Monoclinic Co2Ag3Al from first principles

Co2Ag3Al was built from Co2Ag3Cu (P2/m; itself made from Ag by substitution) by replacing Cu by Al.

Structure relaxed by PBEsol in the program VASP. Relaxed separately: the machine-learned potential PET-OMat-S.

Computing times, on virtual CPUs of a shared server
Method | k-points | One run
PBEsol (VASP) | 8×14×6 | 3 min on 6 CPUs
PET-OMat-S | n/a | under 1 s on 1 CPU
One run is the wall time to compute the 6-atom cell from scratch, at fixed geometry with those k-points, plus any analysis of its bands, orbitals and charges, which differs between methods.

The cell's proportions changed by 25% as it relaxed. A machine-learned potential finds that this structure, once disturbed, distorts and gains at least 18 meV per atom. The density of states is a broadened average over interpolated bands, and can be 20% or more from the value at the Fermi level itself. Bulk Co2Ag3Al was computed with parallel spins. At its relaxed geometry under PBEsol, one antiparallel start ends within 15 meV per magnetic atom, so the true order is left open.

The crystal is monoclinic (P2/m). Its primitive cell in extended XYZ format, in Å:
6
Lattice="4.6118 0 0.5171 0 2.7414 0 0.3198 0 6.7094" pbc="T T T"
Co 3.876 1.371 2.423
Co 1.055 1.371 4.804
Al 0 0 0
Ag 3.453 0 4.646
Ag 2.306 1.371 0.259
Ag 1.479 0 2.581

Property | PBEsol | PET-OMat-S
Formation energy (eV/atom) | 0.188 | 0.184
Spin moment per atom (μB) | 0.32 | n/a
Volume per atom (Å³) | 14.06 | 14.86
Bulk modulus (GPa) | n/a | 107
Density of states at E_F (states/eV per atom) | 1.04 | n/a

It has no band gap in PBEsol, and the states at the Fermi level are mainly Co d. The force field EAM has no result, as it relaxes the crystal to another structure.

At 0 K, PET-OMat-S finds it unstable, with imaginary vibration in a supercell of 24 atoms (down to 48i cm⁻¹). In PBEsol it is unstable against its elements.